Au3Zn (Immm)

Au3Zn was built from Au3Al (Immm) by replacing Al by Zn.

Method
VASP relaxed the cell in r2SCAN, with PBE PAW potentials (Zn, Au), a 450 eV cutoff, Gaussian smearing of 0.1 eV. A copy was also relaxed with PBEsol (GPAW) and the machine-learned potential MACE-MPA-0.

Computing times, on virtual CPUs of a shared Intel Xeon server
Method | k-points | One run
r2SCAN (VASP) | 10×10×10 | not given
PBEsol (GPAW) | 10×10×10 | 8 min on 2 CPUs
MACE-MPA-0 | n/a | under 1 s on 1 CPU
One run is the wall time to compute the 4-atom cell from scratch, at fixed geometry with those k-points, plus any analysis of its bands, orbitals and charges, which differs between methods.

Optical values are for the mean permittivity over polarisations, from direct transitions, broadened by 0.1 eV or more, and lack excitons, local fields and phonons. They have a k-mesh of their own (18×18×18), which can leave them a few per cent off. Free electrons have Gaussian fillings of 0.2 eV here, and an assumed damping of 0.1 eV. In tests on known metals, the reflectance of orange or red light was typically 5 points off, but up to 30 in coloured ones such as copper and gold. In tests on known crystals, the index and extinction at 193 nm were typically 0.1 off, and at times 0.6. The Fermi velocity is from interpolated bands, which at times puts it 10 to 20% too low. The density of states is a broadened average over interpolated bands, and can be 20% or more from the value at the Fermi level itself.

Properties
Formation energy (eV/atom): r2SCAN gives −0.134, PBEsol gives −0.143, MACE-MPA-0 gives −0.127
Volume per atom (Å³): r2SCAN gives 16.74, PBEsol gives 16.44, MACE-MPA-0 gives 17.30
Reflectance at 589 nm (%): r2SCAN gives 74.4, PBEsol gives 74.9
Refractive index at 589 nm: r2SCAN gives 1.23, PBEsol gives 1.23
Extinction coefficient at 193 nm: r2SCAN gives 1.50, PBEsol gives 1.63
Bulk modulus (GPa): MACE-MPA-0 gives 122
Density of states at E_F (states/eV per atom): r2SCAN gives 0.25, PBEsol gives 0.26
Mean Fermi velocity (10⁵ m/s): r2SCAN gives 11.4, PBEsol gives 10.8

It has no band gap in r2SCAN, and the states at the Fermi level are mainly Au d and Au p.

Stability
At 0 K, MACE-MPA-0 finds a vibration that is very soft or unstable.

Structure
data_Au3Zn
_symmetry_space_group_name_H-M 'Immm'
_symmetry_Int_Tables_number 71
_cell_length_a 3.583
_cell_length_b 4.283
_cell_length_c 8.728
_cell_angle_alpha 90
_cell_angle_beta 90
_cell_angle_gamma 90
loop_
_atom_site_label
_atom_site_fract_x
_atom_site_fract_y
_atom_site_fract_z
Zn1 0 0 0.5
Au1 0 0 0
Au2 0 0.5 0.2267